Relaxed structures: LaPd2Ga

Films of LaPd2Ga with (11-20) faces were cut to different thicknesses. Each has the bulk's composition, and bare surfaces. Indices refer to the conventional cell of the ordered crystal (R-3m). The in-plane lattice was held at the bulk's, and all atoms relaxed.

LaPd2Ga (R-3m), relaxed in r2SCAN+SOC:
{"group": "R-3m", "cell": {"a": 4.414, "c": 14.731}, "sites": [["Ga", "3b", 0, 0, 0.5], ["La", "3a", 0, 0, 0], ["Pd", "6c", 0, 0, 0.2083]]}

The (11-20) surface of LaPd2Ga (R-3m), 4.4 Å film, relaxed in r2SCAN:
8
Lattice="7.0774 -0.0418 0 -1.5377 5.3136 0 0 0 15.1922" pbc="T T F"
Pd 5.005 0.347 6.531
Pd 0.535 4.924 6.531
La 2.77 2.636 6.648
Ga -0.769 2.657 6.633
La 0 0 8.544
Ga 3.539 -0.021 8.56
Pd 4.842 2.247 8.661
Pd 0.697 3.025 8.661

The (11-20) surface of LaPd2Ga (R-3m), 4.4 Å film, relaxed in PBEsol:
8
Lattice="6.9888 -0.0001 0 -1.4876 5.2352 0 0 0 15.1922" pbc="T T F"
Pd 4.953 0.363 6.538
Pd 0.549 4.872 6.538
Ga -0.744 2.618 6.617
La 2.751 2.618 6.646
La 0 0 8.546
Ga 3.494 0 8.576
Pd 4.787 2.255 8.654
Pd 0.714 2.98 8.654

The (11-20) surface of LaPd2Ga (R-3m), 4.4 Å film, relaxed in r2SCAN+SOC:
8
Lattice="7.0776 -0.0434 0 -1.5389 5.3141 0 0 0 15.1922" pbc="T T F"
Pd 5 0.349 6.53
Pd 0.538 4.922 6.53
Ga -0.769 2.657 6.631
La 2.769 2.635 6.651
La 0 0 8.541
Ga 3.539 -0.022 8.561
Pd 4.846 2.243 8.663
Pd 0.692 3.028 8.663

The (11-20) surface of LaPd2Ga (R-3m), 6.6 Å film, relaxed in r2SCAN:
12
Lattice="7.0774 -0.0418 0 -1.5377 5.3136 0 0 0 17.3845" pbc="T T F"
La 2.77 2.636 6.463
Pd 4.845 0.527 6.603
Ga -0.769 2.657 6.578
Pd 0.695 4.744 6.603
La 0 0 8.692
Ga 3.539 -0.021 8.692
Pd 4.814 2.38 8.692
Pd 0.726 2.892 8.692
Pd 4.845 0.527 10.782
Ga -0.769 2.657 10.807
Pd 0.695 4.744 10.782
La 2.77 2.636 10.922

The (11-20) surface of LaPd2Ga (R-3m), 6.6 Å film, relaxed in PBEsol:
12
Lattice="6.9888 -0.0001 0 -1.4876 5.2352 0 0 0 17.3845" pbc="T T F"
La 2.751 2.618 6.459
Pd 4.802 0.529 6.609
Ga -0.744 2.618 6.578
Pd 0.699 4.706 6.609
La 0 0 8.692
Ga 3.494 0 8.692
Pd 4.756 2.372 8.692
Pd 0.745 2.863 8.692
Pd 4.802 0.529 10.775
Ga -0.744 2.618 10.807
Pd 0.699 4.706 10.775
La 2.751 2.618 10.926

The (11-20) surface of LaPd2Ga (R-3m), 6.6 Å film, relaxed in r2SCAN+SOC:
12
Lattice="7.0776 -0.0434 0 -1.5389 5.3141 0 0 0 17.3845" pbc="T T F"
La 2.769 2.635 6.463
Pd 4.844 0.527 6.602
Ga -0.769 2.657 6.578
Pd 0.695 4.744 6.602
La 0 0 8.692
Ga 3.539 -0.022 8.692
Pd 4.816 2.377 8.692
Pd 0.723 2.894 8.692
Pd 4.844 0.527 10.783
Ga -0.769 2.657 10.807
Pd 0.695 4.744 10.783
La 2.769 2.635 10.921

The (11-20) surface of LaPd2Ga (R-3m), 8.8 Å film, relaxed in r2SCAN:
16
Lattice="7.0774 -0.0418 0 -1.5377 5.3136 0 0 0 19.5767" pbc="T T F"
La 2.77 2.636 6.544
Pd 4.861 0.503 6.568
Ga -0.769 2.657 6.557
Pd 0.679 4.769 6.568
La 0 0 8.586
Ga 3.539 -0.021 8.679
Pd 4.905 2.268 8.747
Pd 0.635 3.003 8.747
Pd 4.943 0.326 10.83
Pd 0.597 4.946 10.83
Ga -0.769 2.657 10.898
La 2.77 2.636 10.99
La 0 0 13.032
Ga 3.539 -0.021 13.02
Pd 4.986 2.091 13.009
Pd 0.554 3.181 13.009

The (11-20) surface of LaPd2Ga (R-3m), 8.8 Å film, relaxed in PBEsol:
16
Lattice="6.9888 -0.0001 0 -1.4876 5.2352 0 0 0 19.5767" pbc="T T F"
Pd 4.812 0.512 6.584
Ga -0.744 2.618 6.558
La 2.751 2.618 6.561
Pd 0.689 4.723 6.584
La 0 0 8.59
Ga 3.494 0 8.693
Pd 4.846 2.273 8.748
Pd 0.655 2.962 8.748
Pd 4.893 0.345 10.829
Pd 0.608 4.89 10.829
Ga -0.744 2.618 10.884
La 2.751 2.618 10.987
La 0 0 13.016
Ga 3.494 0 13.019
Pd 4.927 2.106 12.993
Pd 0.574 3.129 12.993

The (11-20) surface of LaPd2Ga (R-3m), 8.8 Å film, relaxed in r2SCAN+SOC:
16
Lattice="7.0776 -0.0434 0 -1.5389 5.3141 0 0 0 19.5767" pbc="T T F"
La 2.769 2.635 6.545
Pd 4.86 0.503 6.567
Ga -0.769 2.657 6.557
Pd 0.679 4.768 6.567
La 0 0 8.587
Ga 3.539 -0.022 8.679
Pd 4.905 2.266 8.747
Pd 0.633 3.004 8.747
Pd 4.942 0.326 10.83
Pd 0.597 4.945 10.83
Ga -0.769 2.657 10.898
La 2.769 2.635 10.99
La 0 0 13.031
Ga 3.539 -0.022 13.02
Pd 4.987 2.089 13.009
Pd 0.552 3.182 13.009
